Relaxed structures: HfZrTiN3

In HfZrTiN3, every Ti atom was replaced by Al or Si. Each began in the structure of HfZrTiN3, and the atoms and the lattice relaxed within its symmetry.

HfZrTiN3 (P3m1), relaxed in LDA (Quantum ESPRESSO):
{"group": "P3m1", "cell": {"a": 3.109, "c": 7.581}, "sites": [["Hf", "1c", "2/3", "1/3", 0.1752], ["N", "1a", 0, 0, 0.0078], ["N", "1b", "1/3", "2/3", 0.3416], ["N", "1c", "2/3", "1/3", 0.6496], ["Ti", "1a", 0, 0, 0.5006], ["Zr", "1b", "1/3", "2/3", 0.8251]]}

HfZrAlN3 (P3m1), relaxed in r2SCAN (VASP):
{"group": "P3m1", "cell": {"a": 3.099, "c": 7.75}, "sites": [["Al", "1a", 0, 0, 0.5022], ["Hf", "1c", "2/3", "1/3", 0.1694], ["N", "1a", 0, 0, 0.013], ["N", "1b", "1/3", "2/3", 0.3476], ["N", "1c", "2/3", "1/3", 0.6349], ["Zr", "1b", "1/3", "2/3", 0.8329]]}

HfZrAlN3 (P3m1), relaxed in LDA (Quantum ESPRESSO):
{"group": "P3m1", "cell": {"a": 3.063, "c": 7.642}, "sites": [["Al", "1a", 0, 0, 0.5015], ["Hf", "1c", "2/3", "1/3", 0.1691], ["N", "1a", 0, 0, 0.0107], ["N", "1b", "1/3", "2/3", 0.3484], ["N", "1c", "2/3", "1/3", 0.6374], ["Zr", "1b", "1/3", "2/3", 0.8329]]}

HfZrSiN3 (P3m1), relaxed in LDA (Quantum ESPRESSO):
{"group": "P3m1", "cell": {"a": 2.954, "c": 7.977}, "sites": [["Hf", "1c", "2/3", "1/3", 0.1686], ["N", "1a", 0, 0, 0.0094], ["N", "1b", "1/3", "2/3", 0.3692], ["N", "1c", "2/3", "1/3", 0.618], ["Si", "1a", 0, 0, 0.4999], ["Zr", "1b", "1/3", "2/3", 0.835]]}

HfZrSiN3 (P3m1), relaxed in PBE (VASP):
{"group": "P3m1", "cell": {"a": 3.009, "c": 8.121}, "sites": [["Hf", "1c", "2/3", "1/3", 0.1676], ["N", "1a", 0, 0, 0.0092], ["N", "1b", "1/3", "2/3", 0.3694], ["N", "1c", "2/3", "1/3", 0.6173], ["Si", "1a", 0, 0, 0.5002], ["Zr", "1b", "1/3", "2/3", 0.8363]]}
